Relaxed structures: Al5P2AsSb2

In Al5P2AsSb2, every P atom was replaced by N or Bi. Each began in the structure of Al5P2AsSb2, and the atoms and the lattice relaxed within its symmetry.

Al5P2AsSb2 (R3m), relaxed in optB88-vdW (VASP):
{"group": "R3m", "cell": {"a": 4.12, "c": 50.692}, "sites": [["Al", "3a", 0, 0, 0.0011], ["Al", "3a", 0, 0, 0.2002], ["Al", "3a", 0, 0, 0.3991], ["Al", "3a", 0, 0, 0.6069], ["Al", "3a", 0, 0, 0.7934], ["As", "3a", 0, 0, 0.05], ["P", "3a", 0, 0, 0.4462], ["P", "3a", 0, 0, 0.654], ["Sb", "3a", 0, 0, 0.2528], ["Sb", "3a", 0, 0, 0.8462]]}

Al5N2AsSb2 (R3m), unstable to distortion according to a learned potential, relaxed in PBEsol (our DFT code):
{"group": "R3m", "cell": {"a": 3.174, "c": 61.444}, "sites": [["Al", "3a", 0, 0, 0.2207], ["Al", "3a", 0, 0, 0.3683], ["Al", "3a", 0, 0, 0.595], ["Al", "3a", 0, 0, 0.7935], ["Al", "3a", 0, 0, 0.9961], ["As", "3a", 0, 0, 0.9534], ["N", "3a", 0, 0, 0.3349], ["N", "3a", 0, 0, 0.5647], ["Sb", "3a", 0, 0, 0.1766], ["Sb", "3a", 0, 0, 0.7468]]}

Al5N2AsSb2 (R3m), unstable to distortion according to a learned potential, relaxed in HSE06 (our DFT code):
{"group": "R3m", "cell": {"a": 3.198, "c": 61.83}, "sites": [["Al", "3a", 0, 0, 0.2223], ["Al", "3a", 0, 0, 0.3668], ["Al", "3a", 0, 0, 0.5962], ["Al", "3a", 0, 0, 0.7919], ["Al", "3a", 0, 0, 0.9952], ["As", "3a", 0, 0, 0.953], ["N", "3a", 0, 0, 0.3338], ["N", "3a", 0, 0, 0.5663], ["Sb", "3a", 0, 0, 0.1788], ["Sb", "3a", 0, 0, 0.7458]]}

Al5Bi2AsSb2 (R3m), relaxed in PBEsol (our DFT code):
{"group": "R3m", "cell": {"a": 4.339, "c": 53.195}, "sites": [["Al", "3a", 0, 0, 0.0039], ["Al", "3a", 0, 0, 0.2], ["Al", "3a", 0, 0, 0.3962], ["Al", "3a", 0, 0, 0.6003], ["Al", "3a", 0, 0, 0.7998], ["As", "3a", 0, 0, 0.0503], ["Bi", "3a", 0, 0, 0.4477], ["Bi", "3a", 0, 0, 0.6517], ["Sb", "3a", 0, 0, 0.2502], ["Sb", "3a", 0, 0, 0.8499]]}

Al5Bi2AsSb2 (R3m), relaxed in optB88-vdW (VASP):
{"group": "R3m", "cell": {"a": 4.383, "c": 53.713}, "sites": [["Al", "3a", 0, 0, 0.2003], ["Al", "3a", 0, 0, 0.3996], ["Al", "3a", 0, 0, 0.6036], ["Al", "3a", 0, 0, 0.8], ["Al", "3a", 0, 0, 0.9963], ["As", "3a", 0, 0, 0.9499], ["Bi", "3a", 0, 0, 0.3483], ["Bi", "3a", 0, 0, 0.5521], ["Sb", "3a", 0, 0, 0.1502], ["Sb", "3a", 0, 0, 0.7498]]}

Al5Bi2AsSb2 (R3m), relaxed in r2SCAN+SOC (our DFT code):
{"group": "R3m", "cell": {"a": 4.349, "c": 53.346}, "sites": [["Al", "3a", 0, 0, 0.2003], ["Al", "3a", 0, 0, 0.3996], ["Al", "3a", 0, 0, 0.6037], ["Al", "3a", 0, 0, 0.8], ["Al", "3a", 0, 0, 0.9961], ["As", "3a", 0, 0, 0.9498], ["Bi", "3a", 0, 0, 0.3483], ["Bi", "3a", 0, 0, 0.5523], ["Sb", "3a", 0, 0, 0.1502], ["Sb", "3a", 0, 0, 0.7498]]}

Al5Bi2AsSb2 (R3m), relaxed in HSE06 (our DFT code):
{"group": "R3m", "cell": {"a": 4.344, "c": 53.256}, "sites": [["Al", "3a", 0, 0, 0.0037], ["Al", "3a", 0, 0, 0.2], ["Al", "3a", 0, 0, 0.3964], ["Al", "3a", 0, 0, 0.6004], ["Al", "3a", 0, 0, 0.7997], ["As", "3a", 0, 0, 0.0501], ["Bi", "3a", 0, 0, 0.4479], ["Bi", "3a", 0, 0, 0.6517], ["Sb", "3a", 0, 0, 0.2502], ["Sb", "3a", 0, 0, 0.8498]]}
